MnRh5Ga6 (Immm)

MnRh5Ga6 was modelled from MnCo5Ga6 (Immm) by replacing Co by Rh.

How was it computed?
We optimised the atoms and lattice with plane-wave PBEsol, keeping the symmetry. We then ran the hybrid HSE06 on the result. For comparison we relaxed it with the machine-learned potential PET-OMat-S and r2SCAN.

Computing times, on virtual CPUs of a shared AMD EPYC server
Method | k-points | One run
PBEsol | 8×8×8 | 1.9 min on 1 CPU
r2SCAN | 8×8×8 | 93 s on 1 CPU
HSE06 | 8×8×8 | 94 s on 16 CPUs
HSE03 | 8×8×8 | 61 s on 16 CPUs
PET-OMat-S | n/a | under 1 s on 1 CPU
PBEsol+DMFT (w2dynamics) | 8×8×8 | not given
One run is the wall time to compute the 12-atom cell from scratch, at fixed geometry with those k-points, plus any analysis of its bands, orbitals and charges, which differs between methods. DMFT's k-points and times are for primitive cells, which can have fewer atoms, and one run covers its bands and all the iterations of its loop.

The properties listed below are for a state with no moment on Mn. The formation energy's elemental references include antiferromagnetic fcc Mn. HSE06 tends to make a metal's bands too wide and its moments too large, so a GGA is often nearer to measurement. The density of states is a broadened average over interpolated bands, and can be 20% or more from the value at the Fermi level itself.

Where are the atoms?
The crystal is orthorhombic, Immm (No. 71), with a = 4.198 Å, b = 5.962 Å, c = 12.612 Å. Its sites are Mn 2a (0, 0, 0); Rh 2d (0, 1/2, 0), 4i (0, 0, 0.3341), 4j (1/2, 0, 0.1718); Ga 4h (1/2, 0.239, 0), 8l (0, 0.244, 0.1624).

What is known of its stability?
At 0 K, PET-OMat-S finds no imaginary vibration in a supercell of 48 atoms.

What does the calculation predict?
Formation energy (eV/atom): PBEsol gives −0.595, PET-OMat-S gives −0.554, r2SCAN gives −0.574
Volume per atom (Å³): PBEsol gives 13.15, PET-OMat-S gives 13.71, r2SCAN gives 13.26
Bulk modulus (GPa): PET-OMat-S gives 178
Density of states within 0.4 eV of E_F (states/eV per atom): PBEsol gives 0.42, HSE06 gives 0.19, r2SCAN gives 0.33

It has no band gap in PBEsol, and the states at the Fermi level are mainly Rh d and Mn d. It has none in HSE06 or HSE03 either. Dynamical mean-field theory (PBEsol+DMFT in w2dynamics; U = 6 eV and J = 0.76 eV on Mn d; U = 4.5 eV and J = 0.67 eV on Rh d) describes the paramagnet at 600 K. Such results depend on U and J. The paramagnet is a Fermi liquid. It has a mass enhancement of 1.5 and unscreened d moments of up to 0.9 μB.